Relaxed structures: HfTi4N5

One point defect at a time was put into HfTi4N5: Ti-on-Hf antisite; H interstitial. The perfect cell has 40 atoms. Its lattice was held, and the atoms relaxed.

HfTi4N5 (R-3m), relaxed in r2SCAN+rVV10:
{"group": "R-3m", "cell": {"a": 3.039, "c": 37.025}, "sites": [["Hf", "3a", 0, 0, 0], ["N", "3b", 0, 0, 0.5], ["N", "6c", 0, 0, 0.1016], ["N", "6c", 0, 0, 0.2973], ["Ti", "6c", 0, 0, 0.1995], ["Ti", "6c", 0, 0, 0.4027]]}

A neutral Ti-on-Hf antisite in HfTi4N5 (R-3m), 40-atom cell, relaxed in r2SCAN+rVV10:
{"group": "R-3m", "cell": {"a": 6.078, "c": 37.025}, "sites": [["Hf", "9e", 0, 0.5, 0], ["N", "3b", 0, 0, 0.5], ["N", "6c", 0, 0, 0.1014], ["N", "6c", 0, 0, 0.2975], ["N", "9d", 0, 0.5, 0.5], ["N", "18h", 0.0001, 0.5001, 0.1012], ["N", "18h", 0.0045, 0.5023, 0.7019], ["Ti", "3a", 0, 0, 0], ["Ti", "6c", 0, 0, 0.1997], ["Ti", "6c", 0, 0, 0.4027], ["Ti", "18h", 0.0006, 0.5003, 0.8004], ["Ti", "18h", 0.0044, 0.5022, 0.598]]}

A neutral H interstitial in HfTi4N5 (R-3m), 40-atom cell, relaxed in r2SCAN:
{"group": "R3m", "cell": {"a": 6.091, "c": 37.081}, "sites": [["H", "3a", 0, 0, 0.8499], ["Hf", "3a", 0, 0, 0.4999], ["Hf", "9b", 0.0059, 0.503, 0.5001], ["N", "3a", 0, 0, 0.0002], ["N", "3a", 0, 0, 0.2019], ["N", "3a", 0, 0, 0.3983], ["N", "3a", 0, 0, 0.6023], ["N", "3a", 0, 0, 0.7933], ["N", "9b", 0.0028, 0.5014, 0.7977], ["N", "9b", 0.0169, 0.5084, 0.2041], ["N", "9b", 0.1668, 0.3335, 0.9351], ["N", "9b", 0.1669, 0.3338, 0.3334], ["N", "9b", 0.1671, 0.3341, 0.7313], ["Ti", "3a", 0, 0, 0.0972], ["Ti", "3a", 0, 0, 0.3006], ["Ti", "3a", 0, 0, 0.6995], ["Ti", "3a", 0, 0, 0.9035], ["Ti", "9b", 0.1669, 0.3339, 0.0327], ["Ti", "9b", 0.1671, 0.3342, 0.43], ["Ti", "9b", 0.1674, 0.3348, 0.634], ["Ti", "9b", 0.1679, 0.3358, 0.2367]]}

A neutral H interstitial in HfTi4N5 (R-3m), 40-atom cell, relaxed in PBEsol:
{"group": "R3m", "cell": {"a": 6.048, "c": 36.865}, "sites": [["H", "3a", 0, 0, 0.8511], ["Hf", "3a", 0, 0, 0.4999], ["Hf", "9b", 0.0043, 0.5021, 0.5], ["N", "3a", 0, 0, 0.0002], ["N", "3a", 0, 0, 0.2024], ["N", "3a", 0, 0, 0.3982], ["N", "3a", 0, 0, 0.6023], ["N", "3a", 0, 0, 0.7936], ["N", "9b", 0.0001, 0.5001, 0.6018], ["N", "9b", 0.0023, 0.5011, 0.7971], ["N", "9b", 0.016, 0.508, 0.2043], ["N", "9b", 0.1669, 0.3339, 0.7312], ["N", "9b", 0.167, 0.334, 0.3333], ["Ti", "3a", 0, 0, 0.0971], ["Ti", "3a", 0, 0, 0.3008], ["Ti", "3a", 0, 0, 0.6993], ["Ti", "3a", 0, 0, 0.9032], ["Ti", "9b", 0.1669, 0.3337, 0.4301], ["Ti", "9b", 0.167, 0.334, 0.0326], ["Ti", "9b", 0.1673, 0.3347, 0.6341], ["Ti", "9b", 0.1676, 0.3352, 0.2366]]}

A neutral H interstitial in HfTi4N5 (R-3m), 40-atom cell, relaxed in r2SCAN+rVV10:
{"group": "R3m", "cell": {"a": 6.078, "c": 37.025}, "sites": [["H", "3a", 0, 0, 0.15], ["Hf", "3a", 0, 0, 0.5001], ["Hf", "9b", 0.1696, 0.3391, 0.8333], ["N", "3a", 0, 0, 0.2067], ["N", "3a", 0, 0, 0.3977], ["N", "3a", 0, 0, 0.6017], ["N", "3a", 0, 0, 0.7981], ["N", "3a", 0, 0, 0.9998], ["N", "9b", 0.0001, 0.5001, 0.3982], ["N", "9b", 0.0005, 0.5002, 0], ["N", "9b", 0.0008, 0.5004, 0.602], ["N", "9b", 0.1681, 0.3361, 0.5358], ["N", "9b", 0.175, 0.3501, 0.1292], ["Ti", "3a", 0, 0, 0.0965], ["Ti", "3a", 0, 0, 0.3005], ["Ti", "3a", 0, 0, 0.6994], ["Ti", "3a", 0, 0, 0.9028], ["Ti", "9b", 0.0006, 0.5003, 0.3007], ["Ti", "9b", 0.0006, 0.5003, 0.9033], ["Ti", "9b", 0.0015, 0.5008, 0.6993], ["Ti", "9b", 0.0022, 0.5011, 0.0967]]}
